Relaxed structures: GeSiO4

In GeSiO4, every Ge atom was replaced by Zr, Hf or Pb. Each began in the structure of GeSiO4, and the atoms and the lattice relaxed within its symmetry.

PbSiO4 (I-4m2), unstable to distortion according to a learned potential, relaxed in PBEsol (VASP):
{"group": "I-4m2", "cell": {"a": 3.816, "c": 10.049}, "sites": [["O", "4e", 0, 0, 0.2241], ["O", "4f", 0, 0.5, 0.578], ["Pb", "2a", 0, 0, 0], ["Si", "2d", 0, 0.5, 0.75]]}

PbSiO4 (I-4m2), held on the lattice of GeSiO4, relaxed in PBEsol (VASP):
{"group": "I-4m2", "cell": {"a": 3.604, "c": 8.852}, "sites": [["O", "4e", 0, 0, 0.2429], ["O", "4f", 0, 0.5, 0.5658], ["Pb", "2a", 0, 0, 0], ["Si", "2d", 0, 0.5, 0.75]]}
